Relaxed structures: Mn3PdN

In Mn3PdN, every Mn atom was replaced by Fe or Cu. Each began in the structure of Mn3PdN, and the atoms and the lattice relaxed within its symmetry.

Mn3PdN (Pm-3m), spin-polarized, not the ground state, relaxed in PBE (Quantum ESPRESSO):
{"group": "Pm-3m", "cell": {"a": 3.929}, "sites": [["Mn", "3c", 0, 0.5, 0.5], ["N", "1b", 0.5, 0.5, 0.5], ["Pd", "1a", 0, 0, 0]]}

Cu3PdN (Pm-3m), relaxed in PBE (Quantum ESPRESSO):
{"group": "Pm-3m", "cell": {"a": 3.88}, "sites": [["Cu", "3c", 0, 0.5, 0.5], ["N", "1b", 0.5, 0.5, 0.5], ["Pd", "1a", 0, 0, 0]]}
